Relaxed structures: Ti5NbC3N3

One point defect at a time was put into Ti5NbC3N3: N vacancy (site 2 of 3); Ti vacancy (site 4 of 5); Ti-on-Nb antisite. The perfect cell has 48 atoms. Its lattice was held, and the atoms relaxed.

Ti5NbC3N3 (P3m1), relaxed in r2SCAN+D3(BJ):
{"group": "P3m1", "cell": {"a": 3.03, "c": 14.927}, "sites": [["C", "1a", 0, 0, 0.7528], ["C", "1b", "1/3", "2/3", 0.411], ["C", "1c", "2/3", "1/3", 0.0826], ["N", "1a", 0, 0, 0.2472], ["N", "1b", "1/3", "2/3", 0.9178], ["N", "1c", "2/3", "1/3", 0.5884], ["Nb", "1a", 0, 0, 0.4977], ["Ti", "1a", 0, 0, 0.0007], ["Ti", "1b", "1/3", "2/3", 0.1638], ["Ti", "1b", "1/3", "2/3", 0.672], ["Ti", "1c", "2/3", "1/3", 0.3312], ["Ti", "1c", "2/3", "1/3", 0.8348]]}

A neutral N vacancy (site 2 of 3) in Ti5NbC3N3 (P3m1), 48-atom cell, relaxed in r2SCAN:
{"group": "P3m1", "cell": {"a": 6.084, "c": 14.991}, "sites": [["C", "1a", 0, 0, 0.0824], ["C", "1b", "1/3", "2/3", 0.751], ["C", "1c", "2/3", "1/3", 0.4133], ["C", "3d", 0.0001, 0.5001, 0.0825], ["C", "3d", 0.1666, 0.3331, 0.4116], ["C", "3d", 0.333, 0.1665, 0.752], ["N", "1b", "1/3", "2/3", 0.248], ["N", "1c", "2/3", "1/3", 0.9173], ["N", "3d", 0.0015, 0.5007, 0.5889], ["N", "3d", 0.1665, 0.3329, 0.9174], ["N", "3d", 0.333, 0.1665, 0.2474], ["Nb", "1b", "1/3", "2/3", 0.4985], ["Nb", "3d", 0.3368, 0.1684, 0.4978], ["Ti", "1a", 0, 0, 0.3318], ["Ti", "1a", 0, 0, 0.8319], ["Ti", "1b", "1/3", "2/3", 0.0012], ["Ti", "1c", "2/3", "1/3", 0.164], ["Ti", "1c", "2/3", "1/3", 0.6715], ["Ti", "3d", 0.0017, 0.5009, 0.3317], ["Ti", "3d", 0.1665, 0.333, 0.1638], ["Ti", "3d", 0.172, 0.344, 0.672], ["Ti", "3d", 0.333, 0.1665, 0.0004], ["Ti", "3d", 0.5009, 0.0017, 0.8347]]}

A neutral N vacancy (site 2 of 3) in Ti5NbC3N3 (P3m1), 48-atom cell, relaxed in PBEsol:
{"group": "P3m1", "cell": {"a": 6.044, "c": 14.869}, "sites": [["C", "1a", 0, 0, 0.0824], ["C", "1b", "1/3", "2/3", 0.7511], ["C", "1c", "2/3", "1/3", 0.4131], ["C", "3d", 0.0001, 0.5, 0.0825], ["C", "3d", 0.1664, 0.3328, 0.4118], ["C", "3d", 0.3328, 0.1664, 0.752], ["N", "1b", "1/3", "2/3", 0.248], ["N", "1c", "2/3", "1/3", 0.9173], ["N", "3d", 0.0016, 0.5008, 0.589], ["N", "3d", 0.1664, 0.3329, 0.9174], ["N", "3d", 0.3329, 0.1665, 0.2474], ["Nb", "1b", "1/3", "2/3", 0.4992], ["Nb", "3d", 0.338, 0.169, 0.4979], ["Ti", "1a", 0, 0, 0.3313], ["Ti", "1a", 0, 0, 0.8325], ["Ti", "1b", "1/3", "2/3", 0.0008], ["Ti", "1c", "2/3", "1/3", 0.1643], ["Ti", "1c", "2/3", "1/3", 0.671], ["Ti", "3d", 0.0016, 0.5008, 0.3311], ["Ti", "3d", 0.1665, 0.333, 0.1641], ["Ti", "3d", 0.172, 0.3439, 0.672], ["Ti", "3d", 0.3331, 0.1666, 0], ["Ti", "3d", 0.5008, 0.0017, 0.835]]}

A neutral N vacancy (site 2 of 3) in Ti5NbC3N3 (P3m1), 48-atom cell, relaxed in r2SCAN+D3(BJ):
{"group": "P3m1", "cell": {"a": 6.059, "c": 14.927}, "sites": [["C", "1a", 0, 0, 0.0824], ["C", "1b", "1/3", "2/3", 0.751], ["C", "1c", "2/3", "1/3", 0.4134], ["C", "3d", 0.0001, 0.5, 0.0825], ["C", "3d", 0.1666, 0.3332, 0.4115], ["C", "3d", 0.3329, 0.1665, 0.752], ["N", "1b", "1/3", "2/3", 0.2479], ["N", "1c", "2/3", "1/3", 0.9173], ["N", "3d", 0.0013, 0.5007, 0.5891], ["N", "3d", 0.1665, 0.3329, 0.9174], ["N", "3d", 0.3331, 0.1666, 0.2474], ["Nb", "1b", "1/3", "2/3", 0.4987], ["Nb", "3d", 0.336, 0.168, 0.4981], ["Ti", "1a", 0, 0, 0.3316], ["Ti", "1a", 0, 0, 0.8321], ["Ti", "1b", "1/3", "2/3", 0.0011], ["Ti", "1c", "2/3", "1/3", 0.1641], ["Ti", "1c", "2/3", "1/3", 0.6714], ["Ti", "3d", 0.0017, 0.5008, 0.3316], ["Ti", "3d", 0.1665, 0.333, 0.1638], ["Ti", "3d", 0.1717, 0.3434, 0.6719], ["Ti", "3d", 0.3331, 0.1665, 0.0004], ["Ti", "3d", 0.5008, 0.0016, 0.8347]]}

A neutral Ti vacancy (site 4 of 5) in Ti5NbC3N3 (P3m1), 48-atom cell, relaxed in r2SCAN:
{"group": "P3m1", "cell": {"a": 6.084, "c": 14.991}, "sites": [["C", "1a", 0, 0, 0.0841], ["C", "1b", "1/3", "2/3", 0.7523], ["C", "1c", "2/3", "1/3", 0.4105], ["C", "3d", 0.0027, 0.5013, 0.0823], ["C", "3d", 0.1697, 0.3393, 0.4139], ["C", "3d", 0.3331, 0.1666, 0.7525], ["N", "1a", 0, 0, 0.5865], ["N", "1b", "1/3", "2/3", 0.2489], ["N", "1c", "2/3", "1/3", 0.918], ["N", "3d", 0.1665, 0.3329, 0.9182], ["N", "3d", 0.3469, 0.1734, 0.243], ["N", "3d", 0.5008, 0.0015, 0.5872], ["Nb", "1b", "1/3", "2/3", 0.5025], ["Nb", "3d", 0.3279, 0.1639, 0.494], ["Ti", "1a", 0, 0, 0.8342], ["Ti", "1b", "1/3", "2/3", 0.0025], ["Ti", "1c", "2/3", "1/3", 0.1641], ["Ti", "1c", "2/3", "1/3", 0.6698], ["Ti", "3d", 0.1632, 0.3264, 0.1693], ["Ti", "3d", 0.1665, 0.3329, 0.672], ["Ti", "3d", 0.3332, 0.1666, 0.0011], ["Ti", "3d", 0.5001, 0.0003, 0.8346], ["Ti", "3d", 0.5004, 0.0009, 0.3305]]}

A neutral Ti vacancy (site 4 of 5) in Ti5NbC3N3 (P3m1), 48-atom cell, relaxed in PBEsol:
{"group": "P3m1", "cell": {"a": 6.044, "c": 14.869}, "sites": [["C", "1a", 0, 0, 0.084], ["C", "1b", "1/3", "2/3", 0.7524], ["C", "1c", "2/3", "1/3", 0.4105], ["C", "3d", 0.0024, 0.5012, 0.0826], ["C", "3d", 0.1686, 0.3371, 0.413], ["C", "3d", 0.3332, 0.1666, 0.7525], ["N", "1a", 0, 0, 0.5867], ["N", "1b", "1/3", "2/3", 0.2487], ["N", "1c", "2/3", "1/3", 0.918], ["N", "3d", 0.1665, 0.333, 0.9182], ["N", "3d", 0.3455, 0.1727, 0.2438], ["N", "3d", 0.5006, 0.0013, 0.5873], ["Nb", "1b", "1/3", "2/3", 0.5021], ["Nb", "3d", 0.3288, 0.1644, 0.4949], ["Ti", "1a", 0, 0, 0.8347], ["Ti", "1b", "1/3", "2/3", 0.0018], ["Ti", "1c", "2/3", "1/3", 0.1638], ["Ti", "1c", "2/3", "1/3", 0.6697], ["Ti", "3d", 0.1636, 0.3271, 0.1693], ["Ti", "3d", 0.1666, 0.3331, 0.6716], ["Ti", "3d", 0.3331, 0.1665, 0.0007], ["Ti", "3d", 0.5001, 0.0002, 0.8349], ["Ti", "3d", 0.5006, 0.0012, 0.33]]}

A neutral Ti vacancy (site 4 of 5) in Ti5NbC3N3 (P3m1), 48-atom cell, relaxed in r2SCAN+D3(BJ):
{"group": "P3m1", "cell": {"a": 6.059, "c": 14.927}, "sites": [["C", "1a", 0, 0, 0.0841], ["C", "1b", "1/3", "2/3", 0.7524], ["C", "1c", "2/3", "1/3", 0.4103], ["C", "3d", 0.0026, 0.5013, 0.0824], ["C", "3d", 0.1694, 0.3387, 0.4134], ["C", "3d", 0.3332, 0.1666, 0.7525], ["N", "1a", 0, 0, 0.5867], ["N", "1b", "1/3", "2/3", 0.2487], ["N", "1c", "2/3", "1/3", 0.918], ["N", "3d", 0.1665, 0.333, 0.9182], ["N", "3d", 0.3463, 0.1731, 0.2433], ["N", "3d", 0.5008, 0.0016, 0.5874], ["Nb", "1b", "1/3", "2/3", 0.5023], ["Nb", "3d", 0.328, 0.164, 0.4941], ["Ti", "1a", 0, 0, 0.8343], ["Ti", "1b", "1/3", "2/3", 0.0023], ["Ti", "1c", "2/3", "1/3", 0.164], ["Ti", "1c", "2/3", "1/3", 0.6699], ["Ti", "3d", 0.1632, 0.3265, 0.1693], ["Ti", "3d", 0.1665, 0.3329, 0.672], ["Ti", "3d", 0.3331, 0.1666, 0.001], ["Ti", "3d", 0.5001, 0.0003, 0.8347], ["Ti", "3d", 0.5005, 0.0009, 0.3304]]}

A neutral Ti-on-Nb antisite in Ti5NbC3N3 (P3m1), 48-atom cell, relaxed in r2SCAN:
{"group": "P3m1", "cell": {"a": 6.084, "c": 14.991}, "sites": [["C", "1a", 0, 0, 0.7522], ["C", "1b", "1/3", "2/3", 0.4116], ["C", "1c", "2/3", "1/3", 0.0828], ["C", "3d", 0.0003, 0.5002, 0.7519], ["C", "3d", 0.1667, 0.3334, 0.0828], ["C", "3d", 0.3298, 0.1649, 0.4133], ["N", "1a", 0, 0, 0.2477], ["N", "1b", "1/3", "2/3", 0.9175], ["N", "1c", "2/3", "1/3", 0.5876], ["N", "3d", 0.1644, 0.3288, 0.5863], ["N", "3d", 0.3334, 0.1667, 0.9174], ["N", "3d", 0.5004, 0.0009, 0.248], ["Nb", "3d", 0.5004, 0.0007, 0.4974], ["Ti", "1a", 0, 0, 0.0009], ["Ti", "1a", 0, 0, 0.4997], ["Ti", "1b", "1/3", "2/3", 0.1647], ["Ti", "1b", "1/3", "2/3", 0.6711], ["Ti", "1c", "2/3", "1/3", 0.3306], ["Ti", "1c", "2/3", "1/3", 0.8339], ["Ti", "3d", 0.0001, 0.5, 0.0008], ["Ti", "3d", 0.1661, 0.3321, 0.3325], ["Ti", "3d", 0.1668, 0.3335, 0.8343], ["Ti", "3d", 0.3321, 0.1661, 0.671], ["Ti", "3d", 0.3333, 0.1667, 0.1641]]}

A neutral Ti-on-Nb antisite in Ti5NbC3N3 (P3m1), 48-atom cell, relaxed in PBEsol:
{"group": "P3m1", "cell": {"a": 6.044, "c": 14.869}, "sites": [["C", "1a", 0, 0, 0.7523], ["C", "1b", "1/3", "2/3", 0.4115], ["C", "1c", "2/3", "1/3", 0.0827], ["C", "3d", 0.0004, 0.5002, 0.752], ["C", "3d", 0.1667, 0.3334, 0.0828], ["C", "3d", 0.3295, 0.1648, 0.4132], ["N", "1a", 0, 0, 0.2477], ["N", "1b", "1/3", "2/3", 0.9175], ["N", "1c", "2/3", "1/3", 0.5878], ["N", "3d", 0.1643, 0.3286, 0.5865], ["N", "3d", 0.3334, 0.1667, 0.9174], ["N", "3d", 0.5004, 0.0008, 0.248], ["Nb", "3d", 0.5002, 0.0005, 0.498], ["Ti", "1a", 0, 0, 0.0005], ["Ti", "1a", 0, 0, 0.4999], ["Ti", "1b", "1/3", "2/3", 0.165], ["Ti", "1b", "1/3", "2/3", 0.6707], ["Ti", "1c", "2/3", "1/3", 0.3306], ["Ti", "1c", "2/3", "1/3", 0.8343], ["Ti", "3d", 0.0001, 0.5, 0.0004], ["Ti", "3d", 0.1661, 0.3323, 0.3318], ["Ti", "3d", 0.1668, 0.3335, 0.8346], ["Ti", "3d", 0.3321, 0.1661, 0.6706], ["Ti", "3d", 0.3334, 0.1667, 0.1644]]}

A neutral Ti-on-Nb antisite in Ti5NbC3N3 (P3m1), 48-atom cell, relaxed in r2SCAN+D3(BJ):
{"group": "P3m1", "cell": {"a": 6.059, "c": 14.927}, "sites": [["C", "1a", 0, 0, 0.7523], ["C", "1b", "1/3", "2/3", 0.4114], ["C", "1c", "2/3", "1/3", 0.0827], ["C", "3d", 0.0004, 0.5002, 0.752], ["C", "3d", 0.1667, 0.3334, 0.0828], ["C", "3d", 0.3296, 0.1648, 0.4132], ["N", "1a", 0, 0, 0.2477], ["N", "1b", "1/3", "2/3", 0.9175], ["N", "1c", "2/3", "1/3", 0.5878], ["N", "3d", 0.1643, 0.3287, 0.5864], ["N", "3d", 0.3334, 0.1667, 0.9175], ["N", "3d", 0.5004, 0.0008, 0.248], ["Nb", "3d", 0.5003, 0.0007, 0.4975], ["Ti", "1a", 0, 0, 0.0009], ["Ti", "1a", 0, 0, 0.4997], ["Ti", "1b", "1/3", "2/3", 0.1648], ["Ti", "1b", "1/3", "2/3", 0.6711], ["Ti", "1c", "2/3", "1/3", 0.3306], ["Ti", "1c", "2/3", "1/3", 0.834], ["Ti", "3d", 0.0001, 0.5, 0.0007], ["Ti", "3d", 0.1661, 0.3322, 0.3323], ["Ti", "3d", 0.1668, 0.3335, 0.8344], ["Ti", "3d", 0.3321, 0.1661, 0.671], ["Ti", "3d", 0.3333, 0.1667, 0.1641]]}
